Na2YAuCl6 (Fm-3m)

This crystal was built from K2YAuCl6 (Fm-3m) by replacing K by Na.

How was it computed?
PBE: plane-wave DFT (Quantum ESPRESSO), gave the structure
SevenNet-0: machine-learned potential, relaxed for itself

Computing times, on virtual CPUs of a shared server
Method | k-points | One run
PBE (Quantum ESPRESSO) | 5×5×5 | 2.5 min on 4 CPUs
SevenNet-0 | n/a | under 1 s on 1 CPU
One run is the wall time to compute the 10-atom cell from scratch, at fixed geometry with those k-points, plus any analysis of its bands, orbitals and charges, which differs between methods.

A machine-learned potential finds that this structure, once disturbed, distorts and gains at least 195 meV per atom.

What does the calculation predict?
Method | Band gap (eV) | Formation energy (eV/atom) | Volume per atom (Å³)
PBE | 1.85 | −1.483 | 30.16
SevenNet-0 | n/a | −1.519 | 30.42

In PBE the gap is indirect; the valence edge is mainly Au d and Cl p.

What is known of its stability?
At 0 K, SevenNet-0 finds it unstable, with imaginary vibration at the zone centre (down to 102i cm⁻¹).

Where are the atoms?
data_Na2YAuCl6
_symmetry_space_group_name_H-M 'Fm-3m'
_symmetry_Int_Tables_number 225
_cell_length_a 10.645
_cell_length_b 10.645
_cell_length_c 10.645
_cell_angle_alpha 90
_cell_angle_beta 90
_cell_angle_gamma 90
loop_
_atom_site_label
_atom_site_fract_x
_atom_site_fract_y
_atom_site_fract_z
Cl1 0 0 0.2459
Na1 0.25 0.25 0.25
Y1 0 0 0
Au1 0 0 0.5

Y has 6 Cl at 2.62 Å; Au has 6 Cl at 2.71 Å.